Relaxed structures: MnFe5

The amount of Cr in MnFe5 was varied, by putting it in place of one Fe atom (next to 6 Fe and 2 Mn) in cells of 36, 18 and 6 atoms. In each cell the atoms and the lattice relaxed.

MnFe5 (P-3m1), spin-polarized, relaxed in PBEsol (GPAW):
{"group": "P-3m1", "cell": {"a": 3.952, "c": 4.84}, "sites": [["Fe", "1a", 0, 0, 0], ["Fe", "2d", "1/3", "2/3", 0.3344], ["Fe", "2d", "1/3", "2/3", 0.8323], ["Mn", "1b", 0, 0, 0.5]]}

MnFe5 (P-3m1), spin-polarized, relaxed in optB86b-vdW (VASP):
{"group": "P-3m1", "cell": {"a": 3.958, "c": 4.848}, "sites": [["Fe", "1a", 0, 0, 0], ["Fe", "2d", "1/3", "2/3", 0.3342], ["Fe", "2d", "1/3", "2/3", 0.8322], ["Mn", "1b", 0, 0, 0.5]]}

MnFe5 (P-3m1), spin-polarized, relaxed in r2SCAN+rVV10 (VASP) (doubtful):
{"group": "P-3m1", "cell": {"a": 4.084, "c": 5.046}, "sites": [["Fe", "1a", 0, 0, 0], ["Fe", "2d", "1/3", "2/3", 0.3186], ["Fe", "2d", "1/3", "2/3", 0.8232], ["Mn", "1b", 0, 0, 0.5]]}

MnFe5 (P-3m1), spin-polarized, relaxed in AM05 (SIESTA):
{"group": "P-3m1", "cell": {"a": 3.932, "c": 4.817}, "sites": [["Fe", "1a", 0, 0, 0], ["Fe", "2d", "1/3", "2/3", 0.334], ["Fe", "2d", "1/3", "2/3", 0.8322], ["Mn", "1b", 0, 0, 0.5]]}

Cr substituting for Fe (next to 6 Fe and 2 Mn) in MnFe5 (P-3m1), 3.33% Cr, spin-polarized, relaxed in PBEsol (GPAW) (doubtful):
{"group": "P-31m", "cell": {"a": 6.854, "c": 9.677}, "sites": [["Cr", "1a", 0, 0, 0], ["Fe", "1b", 0, 0, 0.5], ["Fe", "2c", "1/3", "2/3", 0], ["Fe", "2d", "1/3", "2/3", 0.5], ["Fe", "6k", 0, 0.3327, 0.833], ["Fe", "6k", 0, 0.3328, 0.3327], ["Fe", "6k", 0, 0.3333, 0.5841], ["Fe", "6k", 0, 0.3342, 0.0838], ["Mn", "2e", 0, 0, 0.2479], ["Mn", "4h", "1/3", "2/3", 0.2496]]}

Cr substituting for Fe (next to 6 Fe and 2 Mn) in MnFe5 (P-3m1), 6.67% Cr, spin-polarized, relaxed in PBEsol (GPAW) (doubtful):
{"group": "R-3", "cell": {"a": 6.866, "c": 14.497}, "sites": [["Cr", "3a", 0, 0, 0], ["Fe", "6c", 0, 0, 0.3343], ["Fe", "18f", 0.0001, 0.3337, 0.5553], ["Fe", "18f", 0.0005, 0.6659, 0.9439], ["Mn", "3b", 0, 0, 0.5], ["Mn", "6c", 0, 0, 0.1655]]}

Cr substituting for Fe (next to 6 Fe and 2 Mn) in MnFe5 (P-3m1), 20% Cr, spin-polarized, relaxed in PBEsol (GPAW) (doubtful):
6
Lattice="3.9788 0 0 -1.9894 3.4458 0 0 0 4.81" pbc="T T T"
Cr 0 0 0
Fe 1.989 1.149 0.824
Fe 0 2.297 1.599
Mn 0 0 2.405
Fe 1.989 1.149 3.211
Fe 0 2.297 3.986

Cr substituting for Fe (next to 6 Fe and 2 Mn) in MnFe5 (P-3m1), 20% Cr, spin-polarized, relaxed in optB86b-vdW (VASP) (doubtful):
6
Lattice="3.9873 0 0 -1.9936 3.4531 0 0 0 4.8169" pbc="T T T"
Cr 0 0 0
Fe 1.994 1.151 0.824
Fe 0 2.302 1.601
Mn 0 0 2.408
Fe 1.994 1.151 3.216
Fe 0 2.302 3.993

Cr substituting for Fe (next to 6 Fe and 2 Mn) in MnFe5 (P-3m1), 20% Cr, spin-polarized, relaxed in r2SCAN+rVV10 (VASP) (doubtful):
6
Lattice="4.0874 0 0 -2.0437 3.5398 0 0 0 4.942" pbc="T T T"
Cr 0 0 0
Fe 2.044 1.18 0.898
Fe 0 2.36 1.621
Mn 0 0 2.471
Fe 2.044 1.18 3.321
Fe 0 2.36 4.044

Cr substituting for Fe (next to 6 Fe and 2 Mn) in MnFe5 (P-3m1), 20% Cr, spin-polarized, relaxed in AM05 (SIESTA) (doubtful):
6
Lattice="3.9575 0 0 -1.9788 3.4273 0 0 0 4.7871" pbc="T T T"
Cr 0 0 0
Fe 1.979 1.142 0.817
Fe 0 2.285 1.59
Mn 0 0 2.394
Fe 1.979 1.142 3.197
Fe 0 2.285 3.97
